Monoclinic Pb4SnTe4S from first principles

Pb4SnTe4S was modelled from Pb4SnTe5 (C2/m; itself made from PbTe by substitution) by replacing 20% of the Te by S in an ordered pattern.

Method
VASP relaxed the cell in PBEsol, with PBE PAW potentials (S, Sn_d, Te, Pb_d), a 450 eV cutoff, Gaussian smearing of 0.02 eV. A copy was also relaxed with the machine-learned potential MACE-MPA-0.

Computing times, on virtual CPUs of a shared server
Method | k-points | One run
PBEsol (VASP) | 6×6×6 | 3.6 min on 6 CPUs
MACE-MPA-0 | n/a | under 1 s on 1 CPU
One run is the wall time to compute the 10-atom cell from scratch, at fixed geometry with those k-points, plus any analysis of its bands, orbitals and charges, which differs between methods.

Spin-orbit coupling is left out of the properties listed below, though the crystal holds Pb and Te. The formation energy's elemental references include the S8 molecule.

Structure
The crystal is monoclinic (C2/m). Its primitive cell in JSON:
{"lattice_angstrom": [[0.0, -4.4575, 0.0], [-3.6343, 2.2288, -6.4301], [7.2702, -2.2288, -6.4339]], "species": ["Sn", "S", "Te", "Te", "Te", "Te", "Pb", "Pb", "Pb", "Pb"], "fractional": [[0.5, 0.5, 0.5], [0.0, 0.0, 0.0], [0.1947, 0.7984, 0.4089], [0.39, 0.5824, 0.8023], [0.61, 0.4176, 0.1977], [0.8053, 0.2016, 0.5911], [0.6815, 0.2717, 0.9087], [0.9077, 0.0991, 0.2837], [0.0923, 0.9009, 0.7163], [0.3185, 0.7283, 0.0913]]}

Properties
Property | Method and value
Band gap (eV) | PBEsol gives 0.26
Formation energy (eV/atom) | PBEsol gives −0.378, MACE-MPA-0 gives −0.418
Volume per atom (Å³) | PBEsol gives 31.26, MACE-MPA-0 gives 33.15
Bulk modulus (GPa) | MACE-MPA-0 gives 39

Stability
At 0 K, MACE-MPA-0 finds no imaginary vibration in a supercell of 40 atoms. Its PBEsol energy of mixing from Pb4SnTe5 and Pb4SnS5 in the C2/m structure is +13 meV/atom.